Trigonal MoSn3Se8 from first principles

The starting structure is that of SnSe2 (P-3m1), with 1/4 of the Sn replaced by Mo in one ordered arrangement.

The DFT code relaxed the cell in rVV10, with the DFT code's soft PAW datasets, plane waves to 420 eV, Gaussian smearing of 0.1 eV.

Computing times, on virtual CPUs of a shared Intel Xeon (Granite Rapids) server
Method | k-points | One run
rVV10 | 10×10×2 | 2.9 min on 1 CPU
r2SCAN+rVV10+SOC | 10×10×2 | 8.5 min on 4 CPUs
HSE06 | 6×6×1 | 1.9 min on 6 CPUs
One run is the wall time to compute the 12-atom cell from scratch, at fixed geometry with those k-points, plus any analysis of its bands, orbitals and charges, which differs between methods.

A machine-learned potential finds that this structure, once disturbed, distorts and gains at least 41 meV per atom. The density of states is a broadened average over interpolated bands, and can be 20% or more from the value at the Fermi level itself. The geometry comes from the rVV10 functional, which tends to make lattice constants too large, by up to about 3%.

The crystal is trigonal (P-3m1). Its primitive cell in POSCAR format:
MoSn3Se8
1.0
3.8168 0 0
-1.9084 3.3055 0
0 0 24.3625
Se Mo Sn
8 1 3
Direct
0.6667 0.3333 0.1758
0.3333 0.6667 0.061
0.6667 0.3333 0.4324
0.3333 0.6667 0.3111
0.6667 0.3333 0.6889
0.3333 0.6667 0.5676
0.6667 0.3333 0.939
0.3333 0.6667 0.8242
0 0 0
0 0 0.2436
0 0 0.5
0 0 0.7564

Method | Formation energy (eV/atom) | Volume per atom (Å³) | Density of states within 0.4 eV of E_F (states/eV per atom)
rVV10 | −0.255 | 25.61 | 0.39

It has no band gap in rVV10, and the states at the Fermi level are mainly Mo d and Se p.